Relaxed structures: SnGeO4

In SnGeO4, one Ge atom in 4 was replaced by Cr, Sb or Bi. All runs used one cell of 24 atoms, in which the atoms and the lattice relaxed.

Cr substituting for Ge in SnGeO4 (Cmmm), 1 in 4, spin-polarized, relaxed in PBE (VASP):
{"group": "Immm", "cell": {"a": 6.526, "b": 6.63, "c": 12.374}, "sites": [["Cr", "2d", 0, 0.5, 0], ["Ge", "2b", 0, 0.5, 0.5], ["Ge", "4j", 0, 0.5, 0.25], ["O", "4e", 0.2072, 0, 0], ["O", "4f", 0.2094, 0, 0.5], ["O", "8l", 0, 0.317, 0.3757], ["O", "8l", 0, 0.318, 0.1259], ["O", "8m", 0.2075, 0, 0.2501], ["Sn", "4i", 0, 0, 0.125], ["Sn", "4i", 0, 0, 0.3749]]}
